Relaxed structures: Ni7Zn3

The amount of Al in Ni7Zn3 was varied, by putting it in place of one Ni atom (site 2 of 4) in cells of 20 and 10 atoms. In each cell the atoms and the lattice relaxed.

Ni7Zn3 (C2/m), spin-polarized, relaxed in HSE06 (doubtful):
{"group": "C2/m", "cell": {"a": 13.08, "b": 3.631, "c": 5.081, "beta": 105.81}, "sites": [["Ni", "2a", 0, 0, 0], ["Ni", "4i", 0.0991, 0.5, 0.3066], ["Ni", "4i", 0.1, 0.5, 0.8047], ["Ni", "4i", 0.1997, 0, 0.6034], ["Zn", "2c", 0, 0, 0.5], ["Zn", "4i", 0.1977, 0, 0.1093]]}

Al substituting for Ni (site 2 of 4) in Ni7Zn3 (C2/m), 7.14% Al, spin-polarized, relaxed in PBEsol:
20
Lattice="-1.1462 3.549 4.9118 -1.1466 -3.5491 4.9118 6.396 -1.7742 0.0412" pbc="T T T"
Ni 3.334 -1.766 1.991
Zn 5.741 -1.775 2.48
Al 1.886 0.004 2.904
Ni 4.329 -3.556 3.452
Ni 4.317 0.008 3.481
Ni 0.382 -1.721 3.933
Ni 0.39 1.719 3.938
Zn 2.885 -1.81 4.45
Zn 2.89 1.811 4.464
Ni -1.139 -3.545 4.918
Ni -1.145 -0.004 4.908
Zn 1.253 -3.545 5.347
Zn 1.241 -0.005 5.506
Ni 3.746 -3.536 5.949
Ni 3.739 -0.011 5.919
Ni -0.228 -1.787 6.4
Ni -0.238 1.786 6.393
Ni 2.223 -1.782 6.912
Zn -1.706 0.001 7.386
Ni 0.734 -0.003 7.873

Al substituting for Ni (site 2 of 4) in Ni7Zn3 (C2/m), 14.3% Al, spin-polarized, relaxed in PBEsol:
10
Lattice="0 3.5081 0 -1.0661 0 5.0093 6.4253 -1.754 0.1541" pbc="T T T"
Zn 2.417 0 0.554
Ni 4.928 0 1.149
Ni 0.917 1.754 1.512
Ni 3.39 1.754 2.114
Zn 5.82 1.754 2.653
Al 1.939 0 2.999
Ni 4.404 0 3.647
Ni 0.483 1.754 4.031
Zn 3.016 1.754 4.661
Ni -1.05 0 5.001
